Relaxed structures from a DFT study of interstitial P in Te (P3121)

They can include metastable forms and reference structures, such as a clean host or a free molecule. Learned potentials proposed many of the starting structures, and made any amorphous part.

A periodic cell (PTe54, charge -1), relaxed in r2SCAN+rVV10:
55
Lattice="-13.4167 0 0 -6.7084 -11.6192 0 -6.7084 3.8731 11.8911" pbc="T T T"
Te -18.734 -9.303 0.045
P -16.639 -9.131 1.383
Te -14.468 -3.814 1.915
Te -7.722 -0.118 1.948
Te -3.295 -0.023 1.941
Te -7.685 -7.756 2.011
Te -11.909 -7.677 2.022
Te -9.948 -3.846 2.002
Te -5.59 -3.791 1.984
Te -12.353 -0.262 1.967
Te -16.609 -6.923 2.392
Te -9.707 1.013 3.673
Te -16.216 -2.843 3.905
Te -7.362 -2.741 3.95
Te -14.027 0.923 3.931
Te -5.013 1.025 3.924
Te -13.565 -6.657 4.038
Te -9.446 -6.685 3.977
Te -11.756 -2.898 3.958
Te -18.799 -6.457 4.124
Te -14.034 -8.933 5.93
Te -18.55 -8.705 5.911
Te -16.23 -4.941 5.919
Te -9.638 -1.199 5.931
Te -18.476 -1.086 5.932
Te -22.924 -8.849 5.977
Te -11.726 -5.129 6.008
Te -7.419 -4.895 5.99
Te -14.011 -1.132 5.963
Te -7.799 0.015 7.819
Te -12.306 -7.858 7.926
Te -21.13 -7.743 7.942
Te -16.738 -7.701 7.883
Te -14.386 -3.907 7.917
Te -18.85 -3.819 7.899
Te -16.652 0.015 7.917
Te -12.15 -0.048 7.896
Te -9.971 -3.908 8.036
Te -14.189 -6.851 9.798
Te -18.488 -6.583 9.848
Te -16.158 -2.843 9.844
Te -13.953 1.021 9.821
Te -9.605 1.028 9.768
Te -22.94 -6.702 9.862
Te -20.543 -2.731 9.856
Te -18.45 1.051 9.854
Te -11.754 -3.126 10.016
Te -9.637 -1.055 11.829
Te -7.497 2.606 11.821
Te -16.218 2.746 11.847
Te -16.184 -4.955 11.874
Te -20.448 -4.746 11.868
Te -14.021 -1.058 11.875
Te -18.408 -1.047 11.887
Te -11.826 2.843 11.853

A periodic cell (PTe54, charge +1), relaxed in r2SCAN+rVV10:
55
Lattice="-13.4167 0 0 -6.7084 -11.6192 0 -6.7084 3.8731 11.8911" pbc="T T T"
Te -11.774 -4.998 0.01
Te -14.161 -8.79 0.055
P -16.443 -8.998 1.319
Te -7.764 -7.787 1.939
Te -12.275 -0.095 1.945
Te -3.291 -0.023 1.936
Te -9.972 -3.914 1.982
Te -5.588 -3.852 1.959
Te -14.397 -3.72 1.954
Te -7.679 -0.215 1.973
Te -12.089 -7.705 2.175
Te -16.518 -6.806 2.396
Te -9.494 -6.759 3.924
Te -16.218 -2.779 3.897
Te -7.34 -2.834 3.915
Te -9.473 0.874 3.887
Te -14.003 0.994 3.907
Te -5.049 0.957 3.925
Te -11.728 -2.922 3.952
Te -13.667 -6.675 4.148
Te -18.797 -6.527 4.065
Te -18.499 -8.735 5.906
Te -7.418 -5 5.94
Te -16.286 -4.878 5.926
Te -18.495 -1.151 5.932
Te -9.543 -1.155 5.944
Te -14.025 -1.088 5.927
Te -22.998 -8.931 5.951
Te -13.987 -8.854 6.021
Te -11.686 -5.054 5.996
Te -21.142 -7.853 7.875
Te -16.749 -7.639 7.871
Te -18.972 -3.869 7.946
Te -14.465 -3.859 7.907
Te -16.677 -0.027 7.911
Te -12.2 -0.022 7.895
Te -7.687 -0.034 7.904
Te -12.212 -7.767 8.012
Te -9.9 -3.898 7.984
Te -22.944 -6.839 9.824
Te -14.135 -6.706 9.834
Te -20.748 -2.761 9.82
Te -13.979 1.005 9.827
Te -9.519 1.089 9.771
Te -18.551 -6.699 9.861
Te -11.705 -2.948 9.91
Te -16.229 -2.831 9.854
Te -18.451 0.98 9.877
Te -25.194 -5.221 11.729
Te -9.54 -0.892 11.843
Te -11.794 2.766 11.838
Te -7.402 2.784 11.832
Te -16.297 -4.968 11.859
Te -14.042 -1.104 11.852
Te -16.249 2.665 11.875

A periodic cell (PTe54, charge +3), relaxed in r2SCAN+rVV10:
55
Lattice="-13.4167 0 0 -6.7084 -11.6192 0 -6.7084 3.8731 11.8911" pbc="T T T"
Te -9.492 -8.813 0.027
Te -5.34 -8.79 0.017
Te -7.326 -4.96 0.036
Te -11.785 -4.917 0.04
Te -2.874 -4.939 0.002
Te -5.026 -1.103 0.035
P -15.511 -9.656 0.365
Te -7.972 0.056 1.919
Te -16.931 -7.755 2.026
Te -7.75 -7.732 2.011
Te -5.504 -3.894 2.012
Te -14.484 -3.848 1.992
Te -10.003 -3.802 2.018
Te -12.336 -0.007 1.981
Te -3.206 -0.011 2.011
Te -11.939 -7.513 2.276
Te -9.548 -6.722 4.01
Te -18.589 -6.638 4.04
Te -13.997 -6.611 3.963
Te -7.246 -2.865 3.964
Te -16.249 -2.818 3.951
Te -11.833 -2.759 3.963
Te -14.051 1.045 3.96
Te -4.985 1.019 3.953
Te -9.722 1.07 4.05
Te -14.017 -8.778 5.884
Te -9.683 -1.143 5.925
Te -22.974 -8.915 6.013
Te -18.565 -8.858 5.979
Te -20.717 -4.926 6.014
Te -16.283 -4.948 5.955
Te -11.838 -4.904 5.985
Te -14.069 -1.094 5.969
Te -18.445 -1.05 5.958
Te -16.632 -7.867 7.876
Te -21.119 -7.808 7.918
Te -12.287 -7.735 7.902
Te -14.47 -3.865 7.932
Te -18.869 -3.793 7.92
Te -16.611 0.007 7.936
Te -12.242 -0.02 7.947
Te -7.81 -0.036 7.93
Te -10.081 -3.84 7.978
Te -20.709 -2.541 9.701
Te -23.039 -6.919 9.904
Te -18.326 -6.84 9.859
Te -14.044 -6.714 9.865
Te -16.227 -2.832 9.883
Te -11.858 -2.781 9.901
Te -18.465 1.04 9.888
Te -13.978 1.009 9.919
Te -9.586 1.028 9.928
Te -20.053 -4.71 11.735
Te -16.53 2.468 11.84
Te -7.38 2.769 11.887

A periodic cell (PTe54, atomic moments summing to 0.6 μB), relaxed in r2SCAN+rVV10:
55
Lattice="-13.4167 0 0 -6.7084 -11.6192 0 -6.7084 3.8731 11.8911" pbc="T T T"
Te -13.933 -8.758 0.004
Te -11.738 -4.968 0.004
P -16.6 -9.088 1.412
Te -14.436 -3.77 1.934
Te -12.33 -0.178 1.946
Te -3.292 -0.019 1.937
Te -7.738 -7.763 1.972
Te -9.965 -3.88 1.991
Te -5.589 -3.819 1.969
Te -7.678 -0.151 1.951
Te -12.018 -7.722 2.063
Te -16.579 -6.876 2.409
Te -9.575 0.914 3.802
Te -9.487 -6.721 3.938
Te -16.218 -2.809 3.9
Te -7.342 -2.781 3.928
Te -14.019 0.97 3.912
Te -5.029 0.999 3.924
Te -11.743 -2.911 3.957
Te -13.619 -6.674 4.073
Te -18.815 -6.496 4.096
Te -18.532 -8.719 5.91
Te -16.245 -4.905 5.92
Te -9.567 -1.157 5.945
Te -18.482 -1.105 5.933
Te -14.016 -1.098 5.939
Te -22.955 -8.87 5.955
Te -14.004 -8.885 5.962
Te -11.7 -5.077 6
Te -7.424 -4.929 5.969
Te -21.132 -7.785 7.907
Te -16.731 -7.684 7.872
Te -18.9 -3.871 7.914
Te -14.421 -3.875 7.913
Te -16.662 -0.003 7.911
Te -12.179 -0.021 7.891
Te -7.726 0.004 7.867
Te -12.262 -7.808 7.963
Te -9.932 -3.905 8.02
Te -14.169 -6.789 9.805
Te -16.198 -2.831 9.846
Te -13.966 1.021 9.822
Te -9.557 1.053 9.776
Te -22.937 -6.77 9.851
Te -18.518 -6.63 9.852
Te -20.621 -2.821 9.871
Te -18.444 1.009 9.868
Te -11.733 -3.034 9.976
Te -9.58 -0.977 11.835
Te -7.453 2.693 11.816
Te -11.809 2.819 11.841
Te -25.338 -5.313 11.853
Te -16.245 -4.955 11.862
Te -14.033 -1.068 11.865
Te -16.226 2.721 11.863

A periodic cell (PTe54, charge +2, atomic moments summing to 0.6 μB), relaxed in r2SCAN+rVV10:
55
Lattice="-13.4167 0 0 -6.7084 -11.6192 0 -6.7084 3.8731 11.8911" pbc="T T T"
Te -9.472 -8.8 0.036
Te -5.314 -8.822 0.008
Te -11.793 -4.892 0.03
Te -7.343 -4.942 0.044
Te -2.875 -4.943 0.016
Te -5.046 -1.093 0.037
P -15.409 -9.666 0.371
Te -16.88 -7.846 2.018
Te -7.714 -7.716 2.026
Te -14.489 -3.853 2
Te -5.527 -3.873 2.023
Te -10.004 -3.802 2.017
Te -12.321 -0.02 1.983
Te -7.946 0.016 1.966
Te -3.225 0 2.011
Te -11.924 -7.5 2.261
Te -5.011 1.047 3.944
Te -13.989 -6.652 3.966
Te -9.504 -6.69 4.019
Te -18.555 -6.624 4.011
Te -16.259 -2.835 3.955
Te -11.832 -2.799 3.97
Te -7.277 -2.821 3.976
Te -14.047 1.037 3.952
Te -9.703 1.031 4.044
Te -14.012 -8.801 5.897
Te -9.682 -1.158 5.931
Te -22.98 -8.907 5.992
Te -18.566 -8.831 5.953
Te -16.308 -4.975 5.952
Te -20.771 -4.897 6.03
Te -11.84 -4.936 5.995
Te -14.082 -1.093 5.971
Te -18.471 -1.035 5.95
Te -16.634 -7.869 7.872
Te -21.154 -7.789 7.901
Te -12.237 -7.74 7.928
Te -14.49 -3.872 7.935
Te -18.903 -3.786 7.909
Te -16.644 0.019 7.938
Te -12.265 -0.015 7.948
Te -7.801 -0.025 7.936
Te -10.075 -3.847 7.986
Te -20.709 -2.539 9.722
Te -23.082 -6.883 9.843
Te -18.331 -6.842 9.849
Te -14.046 -6.724 9.862
Te -16.23 -2.832 9.896
Te -11.86 -2.805 9.912
Te -18.509 1.047 9.863
Te -14 1.019 9.92
Te -9.593 1.021 9.934
Te -19.982 -4.697 11.74
Te -16.511 2.517 11.816
Te -7.379 2.774 11.887

A periodic cell (PTe54, charge +3), relaxed in r2SCAN+rVV10:
55
Lattice="-13.4167 0 0 -6.7084 -11.6192 0 -6.7084 3.8731 11.8911" pbc="T T T"
Te -9.406 -8.946 0.042
Te -5.099 -8.803 0.014
Te -7.303 -4.873 0.021
Te -2.908 -4.896 0.013
Te -5.064 -1.058 0.035
Te -14.146 -9.091 0.111
Te -11.874 -4.241 0.13
Te -12.335 -7.875 2.02
Te -16.74 -7.726 1.985
Te -7.678 -7.735 1.974
Te -5.495 -3.867 1.971
Te -14.654 -3.825 2.047
Te -12.215 0.037 1.987
Te -7.761 0.044 2.013
Te -3.257 0.018 2.021
Te -9.725 -3.707 2.159
Te -18.498 -6.689 3.946
Te -9.488 -6.711 3.935
Te -7.311 -2.832 3.946
Te -14.048 -6.745 3.998
Te -16.365 -2.783 3.994
Te -11.706 -2.675 3.956
Te -5.036 1.047 3.976
Te -13.984 1.082 3.95
Te -9.573 1.118 3.96
Te -14.123 -8.9 5.939
Te -22.906 -8.783 5.936
Te -16.3 -4.995 5.925
Te -14.025 -1.041 5.938
Te -18.513 -8.827 5.966
Te -20.745 -5.007 5.971
Te -11.782 -4.824 5.953
Te -18.494 -1.019 6.016
Te -9.57 -1.009 5.981
Te -14.333 -3.96 7.725
Te -18.818 -3.956 7.8
Te -21.109 -7.714 7.934
Te -16.695 -7.749 7.937
Te -12.234 -7.74 7.86
Te -16.656 0.049 7.922
Te -12.224 0.041 7.937
Te -10.028 -3.769 7.976
Te -7.816 0.075 7.968
Te -18.429 1.429 9.634
Te -22.905 -6.653 9.873
Te -18.436 -6.732 9.914
Te -13.987 -6.68 9.875
Te -16.147 -2.956 9.873
Te -20.572 -2.938 9.906
Te -11.809 -2.784 9.899
Te -13.981 1.104 9.88
Te -9.593 1.125 9.894
P -18.411 -2.743 11.314
Te -16.243 2.87 11.873
Te -7.335 2.876 11.873

A periodic cell (PTe54, charge +3), relaxed in r2SCAN+rVV10:
55
Lattice="-13.4167 0 0 -6.7084 -11.6192 0 -6.7084 3.8731 11.8911" pbc="T T T"
Te -9.593 -8.817 0.026
Te -5.13 -8.821 0.012
Te -11.817 -4.979 0.028
Te -0.733 -1.151 0.009
Te -7.548 -0.148 1.745
Te -16.686 -7.761 1.926
Te -5.544 -3.975 1.924
Te -12.36 -0.037 1.899
Te -12.22 -7.717 1.991
Te -7.839 -7.717 2.01
Te -14.456 -3.884 1.963
Te -10.014 -3.876 1.992
Te -3.316 0.043 2.043
Te -18.45 -6.525 3.75
Te -14 -6.652 3.913
Te -16.266 -2.873 3.903
Te -7.277 -2.901 3.936
Te -11.771 -2.845 3.946
Te -14.105 0.93 3.939
Te -9.28 1.098 3.856
Te -9.602 -6.673 3.952
Te -5.093 1.062 3.968
P -11.56 0.817 5.269
Te -16.27 -4.954 5.931
Te -7.343 -4.957 5.942
Te -9.338 -0.953 5.938
Te -9.637 -8.809 5.971
Te -13.989 -8.717 5.98
Te -11.799 -4.915 5.963
Te -14.286 -1.299 5.966
Te -5.115 -1.079 5.962
Te -18.529 -8.42 6.073
Te -18.928 -3.888 7.924
Te -14.503 -3.873 7.94
Te -10.004 -3.841 7.926
Te -12.447 -0.161 7.914
Te -16.752 -0.006 7.944
Te -21.305 -7.748 7.979
Te -12.21 -7.704 7.951
Te -7.609 0.092 7.987
Te -16.467 -7.646 8.106
Te -23.007 -6.691 9.925
Te -14.06 -6.697 9.886
Te -18.453 -6.612 9.886
Te -11.783 -2.858 9.883
Te -20.689 -2.832 9.883
Te -16.293 -2.832 9.891
Te -18.503 1.031 9.914
Te -14.112 0.993 9.929
Te -9.532 1.017 9.867
Te -20.718 -4.928 11.864
Te -14.146 -1.171 11.885
Te -9.551 -1.076 11.866
Te -16.266 2.765 11.882
Te -11.823 2.859 11.888

A periodic cell (PTe54, charge +2, atomic moments summing to 0.6 μB), relaxed in r2SCAN+rVV10:
55
Lattice="-13.4167 0 0 -6.7084 -11.6192 0 -6.7084 3.8731 11.8911" pbc="T T T"
Te -14.154 -8.826 0.02
P -16.376 -9.007 1.368
Te -3.281 -0.024 1.945
Te -7.816 -7.78 1.951
Te -9.989 -3.933 1.977
Te -5.586 -3.88 1.963
Te -14.357 -3.707 1.966
Te -7.674 -0.25 1.973
Te -12.244 -0.069 1.964
Te -12.207 -7.755 2.085
Te -16.53 -6.774 2.337
Te -9.587 -6.783 3.907
Te -11.742 -2.904 3.945
Te -7.341 -2.856 3.911
Te -16.202 -2.761 3.894
Te -9.453 0.854 3.897
Te -13.99 1.014 3.916
Te -5.053 0.958 3.918
Te -13.825 -6.703 4.099
Te -18.776 -6.493 4.175
Te -23.009 -8.939 5.94
Te -18.473 -8.737 5.93
Te -7.427 -5.023 5.936
Te -9.548 -1.178 5.943
Te -18.484 -1.147 5.931
Te -14.014 -1.087 5.928
Te -14.009 -8.878 6.03
Te -11.76 -5.035 5.98
Te -16.241 -4.843 5.96
Te -21.163 -7.868 7.871
Te -16.712 -7.632 7.898
Te -18.985 -3.881 7.92
Te -14.448 -3.827 7.93
Te -16.674 -0.04 7.913
Te -12.209 -0.031 7.901
Te -7.687 -0.043 7.89
Te -12.208 -7.761 7.987
Te -9.944 -3.93 7.963
Te -22.931 -6.85 9.837
Te -20.763 -2.731 9.764
Te -13.989 0.996 9.837
Te -9.491 1.127 9.765
Te -18.516 -6.727 9.875
Te -14.053 -6.695 9.856
Te -11.67 -2.912 9.925
Te -16.263 -2.814 9.852
Te -18.448 0.989 9.87
Te -25.158 -5.168 11.754
Te -9.463 -0.861 11.8
Te -11.77 2.749 11.847
Te -16.315 -4.954 11.875
Te -18.496 -1.11 11.886
Te -14.049 -1.118 11.856
Te -16.257 2.648 11.887
Te -7.348 2.795 11.862

A periodic cell (PTe54, charge +1), relaxed in r2SCAN+rVV10:
55
Lattice="-13.4167 0 0 -6.7084 -11.6192 0 -6.7084 3.8731 11.8911" pbc="T T T"
Te -9.522 -8.873 0.015
Te -2.896 -4.964 0.022
Te -7.24 -4.935 0.032
Te -5.121 -1.075 0.023
Te -9.623 -1.138 0.051
Te -7.43 -7.961 1.699
Te -10.031 -3.63 1.941
Te -12.202 0.084 1.901
Te -16.682 -7.744 2.019
Te -14.507 -3.84 2.01
Te -5.483 -3.821 2.022
Te -7.792 0.029 1.99
Te -3.313 0.009 1.999
Te -12.454 -7.741 2.085
P -11.001 -5.977 3.642
Te -11.767 -2.447 3.789
Te -13.988 1.026 3.912
Te -9.565 1.064 3.94
Te -18.46 -6.703 3.968
Te -14.342 -6.746 3.966
Te -16.239 -2.802 3.967
Te -7.248 -2.788 3.964
Te -5.075 1.033 3.959
Te -8.869 -6.989 4.164
Te -11.692 -4.816 5.765
Te -14.15 -8.877 5.978
Te -18.542 -8.824 5.99
Te -16.311 -4.928 5.982
Te -5.129 -1.099 5.956
Te -14.006 -1.041 5.95
Te -9.564 -1.043 5.955
Te -22.961 -9.105 6.132
Te -20.615 -4.881 6.082
Te -12.282 -7.749 7.885
Te -14.446 -3.876 7.945
Te -12.195 0.058 7.944
Te -21.182 -7.766 7.995
Te -16.73 -7.72 7.96
Te -9.876 -3.805 8.027
Te -16.712 -0.009 7.969
Te -7.774 0.04 7.956
Te -18.896 -3.781 8.058
Te -23.07 -6.7 9.838
Te -14.067 -6.74 9.845
Te -11.707 -2.758 9.85
Te -18.52 -6.68 9.911
Te -16.113 -2.858 9.929
Te -13.968 1.043 9.92
Te -18.533 1.084 9.893
Te -9.549 1.068 9.892
Te -20.75 -2.815 9.977
Te -7.391 2.776 11.847
Te -20.89 -5.062 11.889
Te -11.831 -5.008 11.879
Te -18.548 -1.041 11.85

A periodic cell (PTe54, charge +1), relaxed in r2SCAN+rVV10:
55
Lattice="-13.4167 0 0 -6.7084 -11.6192 0 -6.7084 3.8731 11.8911" pbc="T T T"
Te -18.356 -8.839 -0.001
Te -14.055 -8.749 0.039
Te -16.164 -4.965 0.035
Te -16.403 -7.832 1.887
Te -7.974 -7.778 1.85
Te -5.691 -3.732 1.857
Te -3.314 0.024 1.931
Te -7.736 0.101 1.905
Te -12.157 -7.674 2.013
Te -14.324 -3.822 2.018
Te -10.006 -3.807 1.963
Te -12.191 0.015 1.996
Te -7.41 -2.577 3.734
Te -18.688 -7.473 3.774
Te -9.602 -6.712 3.884
Te -9.46 1.033 3.931
Te -5.055 1.057 3.892
Te -13.961 -6.674 3.95
Te -16.048 -2.757 3.981
Te -11.721 -2.787 3.966
Te -14.001 0.87 3.989
P -18.362 -5.126 4.475
Te -20.531 -4.802 5.809
Te -9.623 -8.854 5.897
Te -14.011 -8.799 5.95
Te -5.096 -1.03 5.902
Te -16.282 -4.908 5.982
Te -11.788 -4.887 5.989
Te -14.001 -1.269 6.03
Te -9.492 -1.072 5.96
Te -18.534 -9.264 6.174
Te -21.231 -7.752 7.845
Te -16.745 -7.784 7.913
Te -12.197 -7.692 7.916
Te -16.708 0.039 7.892
Te -7.663 0.045 7.937
Te -18.745 -3.761 8.036
Te -14.174 -3.833 8.032
Te -9.84 -3.826 7.958
Te -12.182 -0.032 8.029
Te -22.948 -6.676 9.822
Te -18.545 -6.731 9.81
Te -16.206 -2.83 9.789
Te -14.092 1.122 9.832
Te -13.946 -6.638 9.86
Te -20.627 -2.728 9.881
Te -9.4 1.023 9.929
Te -18.451 1.099 9.865
Te -11.47 -2.789 9.973
Te -16.432 -4.965 11.788
Te -14.137 -1.035 11.753
Te -16.295 2.819 11.818
Te -11.848 2.803 11.84
Te -18.507 -1.045 11.864
Te -20.678 2.823 11.886

A periodic cell (PTe54, atomic moments summing to 0.6 μB), relaxed in r2SCAN+rVV10:
55
Lattice="-13.4167 0 0 -6.7084 -11.6192 0 -6.7084 3.8731 11.8911" pbc="T T T"
Te -14.19 -8.677 0.037
P -16.496 -9.081 1.447
Te -14.38 -3.732 1.938
Te -3.31 -0.004 1.931
Te -7.75 -7.768 1.958
Te -9.987 -3.908 1.97
Te -5.59 -3.847 1.957
Te -7.709 -0.224 1.968
Te -12.266 -0.144 1.962
Te -12.118 -7.692 2.103
Te -16.518 -6.837 2.408
Te -9.508 -6.731 3.916
Te -16.193 -2.792 3.887
Te -7.352 -2.82 3.911
Te -9.541 0.849 3.865
Te -13.994 0.992 3.909
Te -5.057 0.996 3.916
Te -11.718 -2.924 3.962
Te -13.641 -6.64 4.137
Te -18.777 -6.503 4.083
Te -22.984 -8.9 5.943
Te -18.5 -8.721 5.914
Te -7.423 -4.986 5.927
Te -16.236 -4.886 5.921
Te -18.496 -1.124 5.917
Te -14.003 -1.089 5.933
Te -14.042 -8.924 6.035
Te -11.701 -5.136 6.009
Te -9.582 -1.24 5.964
Te -21.16 -7.806 7.889
Te -16.751 -7.639 7.891
Te -18.912 -3.862 7.894
Te -14.412 -3.862 7.91
Te -16.677 -0.003 7.898
Te -12.181 -0.018 7.894
Te -7.707 0.034 7.857
Te -12.237 -7.795 7.984
Te -9.884 -3.921 8.009
Te -22.965 -6.784 9.835
Te -14.13 -6.724 9.834
Te -16.203 -2.834 9.843
Te -20.635 -2.736 9.781
Te -13.973 1.011 9.822
Te -9.528 1.092 9.775
Te -18.566 -6.624 9.856
Te -18.451 1.015 9.854
Te -11.668 -3.022 9.966
Te -25.225 -5.298 11.832
Te -9.528 -0.922 11.831
Te -11.816 2.807 11.833
Te -7.405 2.752 11.831
Te -16.276 -4.964 11.857
Te -18.494 -1.143 11.877
Te -14.038 -1.106 11.853
Te -16.266 2.655 11.875

A periodic cell (PTe54, charge -1), relaxed in r2SCAN+rVV10:
55
Lattice="-13.4167 0 0 -6.7084 -11.6192 0 -6.7084 3.8731 11.8911" pbc="T T T"
Te -5.108 -8.711 0.032
Te -0.595 -1.001 0.022
Te -9.505 -8.733 0.073
Te -7.281 -4.924 0.057
Te -14.208 -8.956 0.353
Te -7.85 -1.064 1.476
Te -12.286 -7.599 2.032
Te -16.786 -7.531 2.022
Te -10.233 -4.014 1.953
Te -14.506 -3.809 1.981
Te -12.196 0.089 2.043
Te -7.735 -7.657 2.067
Te -5.491 -3.925 2.075
Te -2.97 0.121 2.08
P -14.368 -10.513 2.543
Te -16.449 -10.175 3.901
Te -9.536 -6.707 4.017
Te -14.051 -6.583 3.991
Te -18.559 -6.539 4.023
Te -11.826 -2.855 3.957
Te -7.376 -2.945 4.002
Te -16.209 -2.756 3.978
Te -13.917 1.136 4.035
Te -4.733 1.081 4.039
Te -9.622 -0.813 5.803
Te -14.091 -8.747 5.949
Te -22.942 -8.911 6.031
Te -16.275 -4.865 5.997
Te -11.794 -4.891 6.022
Te -18.474 -1.139 5.996
Te -13.997 -1.021 6.045
Te -18.59 -8.679 6.052
Te -20.776 -5.007 6.073
Te -7.848 0.06 7.82
Te -12.255 -7.692 7.938
Te -16.667 -7.595 7.949
Te -18.98 -3.805 8.009
Te -14.431 -3.777 7.977
Te -9.936 -3.79 7.972
Te -16.775 -0.024 7.973
Te -12.151 0.068 7.98
Te -21.159 -7.773 8.05
Te -18.774 0.933 9.78
Te -9.524 1.228 9.834
Te -13.981 -6.619 9.898
Te -20.827 -2.859 9.924
Te -16.224 -2.761 9.93
Te -11.751 -2.756 9.886
Te -13.931 1.06 9.942
Te -23.035 -6.877 9.958
Te -18.373 -6.586 9.957
Te -16.768 2.456 11.668
Te -18.776 -1.249 11.828
Te -9.611 -0.946 11.889
Te -11.371 2.938 11.887

A periodic cell (PTe117, charge -1), relaxed in r2SCAN+rVV10:
118
Lattice="11.1806 11.6192 5.9455 -11.1806 11.6192 -5.9455 -6.7084 11.6192 11.8911" pbc="T T T"
Te -10.121 11.428 -3.999
Te -7.424 12.761 -2.334
Te -4.633 16.47 -1.961
Te -5.118 8.83 -1.916
Te -9.966 16.692 -1.726
Te -5.08 6.716 0.018
Te -0.637 6.706 0.027
Te -2.829 10.568 0.016
Te -7.265 10.684 -0.038
Te -4.975 14.442 -0.026
Te -0.545 14.43 0.023
Te -9.596 14.496 0.013
Te -2.785 18.206 0.014
Te -7.296 18.337 -0.025
Te -0.775 22.027 -0.01
Te -12.004 18.449 0.092
Te -1.105 3.826 1.982
Te -3.308 7.751 2.004
Te 1.051 7.83 2.035
Te -5.521 11.64 1.966
Te -1.047 11.627 2.005
Te 3.414 11.596 1.952
Te -3.253 15.448 2.023
Te -12.23 15.515 1.994
Te -7.794 15.499 1.983
Te 1.215 15.467 2.015
Te -5.502 19.294 1.958
Te -1.049 19.335 2.039
Te 3.428 19.336 2.049
Te -10.061 19.365 2.003
Te -3.315 23.153 1.96
Te -14.512 19.412 2.057
Te 3.373 4.817 2.453
Te 3.875 8.774 3.944
Te 6.08 12.575 3.946
Te -2.893 4.922 3.961
Te -5.09 8.812 3.983
Te -0.731 8.876 4.002
Te -7.319 12.638 3.96
Te 1.652 12.618 3.966
Te -2.824 12.664 4.005
Te -9.559 16.507 3.986
Te -5.072 16.483 3.991
Te -0.58 16.497 3.991
Te 3.884 16.483 3.99
Te -7.292 20.332 3.953
Te -2.86 20.341 3.991
Te -11.791 20.388 4.014
Te 1.665 20.369 4.027
Te -5.068 24.235 3.956
Te -0.631 24.196 3.957
Te 6.085 10.518 5.922
Te 1.629 10.562 5.949
Te 8.302 14.406 5.939
Te -14.008 22.11 5.945
Te -5.051 22.19 5.946
Te -0.571 22.163 5.947
Te -7.145 26.072 5.937
Te -2.819 26.088 5.932
Te -2.854 10.63 6.006
Te -9.56 14.436 5.955
Te -5.083 14.426 5.982
Te -0.578 14.43 5.975
Te 3.898 14.397 5.953
Te -11.775 18.318 5.993
Te -7.284 18.295 5.969
Te -2.822 18.283 5.967
Te 1.696 18.283 5.992
Te -9.482 22.17 5.962
P -14.405 25.904 7.313
Te 3.438 11.542 7.918
Te -5.626 11.572 7.949
Te 1.254 15.437 7.919
Te 5.693 15.443 7.918
Te -1.01 19.323 7.908
Te -12.191 23.128 7.887
Te -7.686 23.184 7.934
Te 1.282 23.19 7.868
Te -3.253 23.266 7.894
Te -9.58 27.066 7.925
Te -5.369 27.119 7.94
Te -1.026 11.615 7.979
Te -7.781 15.441 7.953
Te -3.327 15.413 8.009
Te -5.495 19.306 7.958
Te 3.47 19.284 7.963
Te -10.019 19.363 7.977
Te -2.81 20.42 9.822
Te -7.532 12.482 9.873
Te -2.838 12.574 9.948
Te 1.704 12.647 9.933
Te -9.567 16.492 9.925
Te -0.483 16.467 9.94
Te 3.927 16.527 9.902
Te 1.646 20.345 9.904
Te -7.302 20.352 9.914
Te -9.477 24.215 9.91
Te -0.542 24.236 9.853
Te -5.033 24.263 9.886
Te -7.161 28.117 9.939
Te -2.821 28.136 9.941
Te -5.09 16.286 10.049
Te -5.143 31.997 9.99
Te -2.894 18.428 11.848
Te -0.645 22.177 11.817
Te -5.317 14.055 11.896
Te -0.239 14.474 11.916
Te 1.673 18.311 11.887
Te 6.095 18.379 11.92
Te -5.096 22.197 11.866
Te 3.827 22.176 11.864
Te -2.824 26.047 11.894
Te -5.067 29.918 11.955
Te -1.048 19.436 13.818
Te 1.149 23.164 13.835
Te 3.443 19.353 13.883
Te -1.05 27.074 13.884
Te 1.598 20.285 15.85
